Relaxed structures: La4Zn2In

Films of La4Zn2In were cut with (0001) or (10-11) faces. Each has the bulk's composition, and bare surfaces. Indices refer to the conventional cell of the ordered crystal (R-3m). The in-plane lattice was held at the bulk's, and all atoms relaxed.

The (0001) surface of La4Zn2In (R-3m), 8.4 Å film, relaxed in r2SCAN:
7
Lattice="5.3128 0 0 -2.6564 4.601 0 0 0 19.7141" pbc="T T F"
La 0 3.067 6.618
Zn 0 0 7.641
La 2.656 1.534 8.646
In 0 3.067 9.857
La 0 0 11.068
Zn 2.656 1.534 12.073
La 0 3.067 13.096

The (0001) surface of La4Zn2In (R-3m), 8.4 Å film, relaxed in PBEsol:
7
Lattice="5.2233 0 0 -2.6117 4.5235 0 0 0 19.7141" pbc="T T F"
La 0 3.016 6.657
Zn 0 0 7.721
La 2.612 1.508 8.656
In 0 3.016 9.857
La 0 0 11.058
Zn 2.612 1.508 11.993
La 0 3.016 13.057

The (0001) surface of La4Zn2In (R-3m), 8.4 Å film, relaxed in r2SCAN+SOC:
7
Lattice="5.313 0 0 -2.6565 4.6012 0 0 0 19.7141" pbc="T T F"
La 0 3.067 6.617
Zn 0 0 7.637
La 2.657 1.534 8.648
In 0 3.067 9.857
La 0 0 11.066
Zn 2.657 1.534 12.078
La 0 3.067 13.097

The (10-11) surface of La4Zn2In (R-3m), 8.9 Å film, relaxed in r2SCAN:
14
Lattice="9.0806 0.0126 0 -1.5612 5.0782 0 0 0 20.8938" pbc="T T F"
La 5.472 4.461 6.665
Zn 1.081 0.332 7.254
In 7.508 2.308 7.763
La 4.068 1.251 8.467
La 1.437 3.221 8.615
Zn 4.409 4.135 9.405
La 7.447 5.069 10.01
La 6.019 1.85 10.884
Zn -0.024 2.772 11.489
La 2.949 3.686 12.279
La 1.879 0.578 12.427
In 5.958 4.611 13.131
Zn 4.865 1.496 13.639
La 7.994 2.458 14.229

The (10-11) surface of La4Zn2In (R-3m), 8.9 Å film, relaxed in PBEsol:
14
Lattice="8.8869 -0.0002 0 -1.5349 4.9927 0 0 0 20.8938" pbc="T T F"
La 5.269 4.352 6.707
Zn 1.022 0.314 7.251
In 7.325 2.252 7.835
La 3.973 1.221 8.494
La 1.435 3.173 8.63
Zn 4.34 4.067 9.463
La 7.313 4.98 9.979
La 5.857 1.8 10.915
Zn -0.058 2.714 11.431
La 2.848 3.608 12.264
La 1.844 0.567 12.399
In 5.844 4.529 13.059
Zn 4.796 1.474 13.643
La 7.9 2.429 14.187

The (10-11) surface of La4Zn2In (R-3m), 8.9 Å film, relaxed in r2SCAN+SOC:
14
Lattice="9.0804 0.0124 0 -1.5613 5.0784 0 0 0 20.8938" pbc="T T F"
La 5.468 4.46 6.667
Zn 1.08 0.332 7.253
In 7.503 2.307 7.764
La 4.066 1.25 8.47
La 1.431 3.219 8.612
Zn 4.405 4.134 9.408
La 7.442 5.067 10.007
La 6.024 1.852 10.887
Zn -0.02 2.773 11.486
La 2.954 3.687 12.282
La 1.881 0.578 12.423
In 5.963 4.612 13.13
Zn 4.866 1.496 13.641
La 7.997 2.459 14.227
